Relaxed structures: ErNbMo4

A uniaxial stress strained ErNbMo4 along [110]. Positive strain is tensile. The atoms and the rest of the lattice relaxed, so that the only stress is the imposed one.

ErNbMo4 (F-43m), -2% uniaxial strain along [110], spin-polarized, relaxed in PBEsol (VASP):
{"group": "Imm2", "cell": {"a": 5.206, "b": 5.343, "c": 7.595}, "sites": [["Er", "2b", 0, 0.5, 0.2504], ["Mo", "4c", 0.2494, 0.5, 0.8749], ["Mo", "4d", 0, 0.2511, 0.6243], ["Nb", "2a", 0, 0, 0.0013]]}

ErNbMo4 (F-43m), -1% uniaxial strain along [110], spin-polarized, relaxed in PBEsol (VASP):
{"group": "Imm2", "cell": {"a": 5.259, "b": 5.33, "c": 7.558}, "sites": [["Er", "2b", 0, 0.5, 0.2502], ["Mo", "4c", 0.2495, 0.5, 0.8749], ["Mo", "4d", 0, 0.2507, 0.6247], ["Nb", "2a", 0, 0, 0.0006]]}

ErNbMo4 (F-43m), +2% uniaxial strain along [110], spin-polarized, relaxed in PBEsol (VASP):
{"group": "Imm2", "cell": {"a": 5.292, "b": 5.419, "c": 7.444}, "sites": [["Er", "2b", 0, 0.5, 0.2504], ["Mo", "4c", 0.2498, 0, 0.374], ["Mo", "4d", 0, 0.25, 0.6253], ["Nb", "2a", 0, 0, 0.0009]]}
